Relaxed structures: Pb4SnSe5

Films of Pb4SnSe5 with (110) faces were cut to different thicknesses. Each has the bulk's composition, and bare surfaces. Indices refer to the conventional cell of the ordered crystal (I4/mmm). On the cubic axes of the simpler crystal in which Sn and Pb aren't told apart, (110) is of the type {100}. The in-plane lattice was held at the bulk's, and all atoms relaxed.

The (110) surface of Pb4SnSe5 (I4/mmm), 6.1 Å film, relaxed in PBEsol:
20
Lattice="6.0694 0 0 -3.0347 15.1789 0 0 0 16.0347" pbc="T T F"
Pb 0 3.041 6.619
Se 3.035 2.993 6.629
Pb 3.035 6.049 6.641
Se 0 6.079 6.604
Pb 0 9.13 6.641
Se 3.035 9.1 6.604
Pb 3.035 12.138 6.619
Se 0 12.186 6.629
Se 0 0 6.682
Sn 3.035 0 6.673
Sn 0 0 9.362
Se 3.035 0 9.353
Se 0 2.993 9.406
Pb 3.035 3.041 9.415
Pb 0 6.049 9.394
Se 3.035 6.079 9.43
Se 0 9.1 9.43
Pb 3.035 9.13 9.394
Pb 0 12.138 9.415
Se 3.035 12.186 9.406

The (110) surface of Pb4SnSe5 (I4/mmm), 9.1 Å film, relaxed in PBEsol:
30
Lattice="6.0694 0 0 -3.0347 15.1789 0 0 0 19.0695" pbc="T T F"
Se 0 6.08 6.548
Se 3.035 9.099 6.548
Se 0 0 6.638
Pb 0 3.02 6.605
Se 3.035 2.972 6.554
Pb 3.035 6.06 6.609
Pb 0 9.119 6.609
Se 0 12.207 6.554
Pb 3.035 12.159 6.605
Sn 3.035 0 6.68
Sn 0 0 9.535
Se 3.035 0 9.535
Se 0 2.991 9.535
Pb 3.035 3.038 9.535
Pb 0 6.049 9.535
Se 3.035 6.083 9.535
Se 0 9.096 9.535
Pb 3.035 9.13 9.535
Pb 0 12.141 9.535
Se 3.035 12.188 9.535
Se 0 0 12.431
Sn 3.035 0 12.389
Pb 0 3.02 12.464
Se 3.035 2.972 12.515
Se 0 6.08 12.521
Pb 3.035 6.06 12.46
Pb 0 9.119 12.46
Se 3.035 9.099 12.521
Se 0 12.207 12.515
Pb 3.035 12.159 12.464

The (110) surface of Pb4SnSe5 (I4/mmm), 12.1 Å film, relaxed in PBEsol:
40
Lattice="6.0694 0 0 -3.0347 15.1789 0 0 0 22.1042" pbc="T T F"
Se 3.035 2.992 6.55
Se 0 6.079 6.539
Se 3.035 9.1 6.539
Se 0 12.187 6.55
Pb 0 3.052 6.597
Pb 3.035 6.046 6.607
Pb 0 9.133 6.607
Pb 3.035 12.127 6.597
Se 0 0 6.65
Sn 3.035 0 6.66
Sn 0 0 9.379
Se 3.035 0 9.387
Se 0 2.993 9.441
Pb 3.035 3.029 9.421
Pb 0 6.053 9.415
Pb 3.035 9.126 9.415
Pb 0 12.15 9.421
Se 3.035 12.186 9.441
Se 3.035 6.078 9.453
Se 0 9.101 9.453
Se 0 0 12.717
Sn 3.035 0 12.725
Pb 0 3.029 12.683
Se 3.035 2.993 12.663
Se 0 6.078 12.652
Pb 3.035 6.053 12.69
Pb 0 9.126 12.69
Se 3.035 9.101 12.652
Se 0 12.186 12.663
Pb 3.035 12.15 12.683
Sn 0 0 15.445
Se 3.035 0 15.454
Pb 3.035 3.052 15.507
Pb 0 6.046 15.497
Pb 3.035 9.133 15.497
Pb 0 12.127 15.507
Se 0 2.992 15.555
Se 3.035 6.079 15.565
Se 0 9.1 15.565
Se 3.035 12.187 15.555
